Relaxed structures: Ge3Si3N8

In Ge3Si3N8, every Ge atom was replaced by C, Zr or Hf. Each began in the structure of Ge3Si3N8, and the atoms and the lattice relaxed within its symmetry.

Hf3Si3N8 (R3), held on the lattice of Ge3Si3N8, relaxed in PBE (GPAW):
{"group": "R3", "cell": {"a": 9.473, "c": 5.816}, "sites": [["Hf", "9b", 0.2121, 0.4433, 0.0895], ["N", "3a", 0, 0, 0.011], ["N", "3a", 0, 0, 0.5885], ["N", "9b", 0.0105, 0.4503, 0.4557], ["N", "9b", 0.0296, 0.5492, 0.0334], ["Si", "9b", 0.1862, 0.452, 0.5548]]}
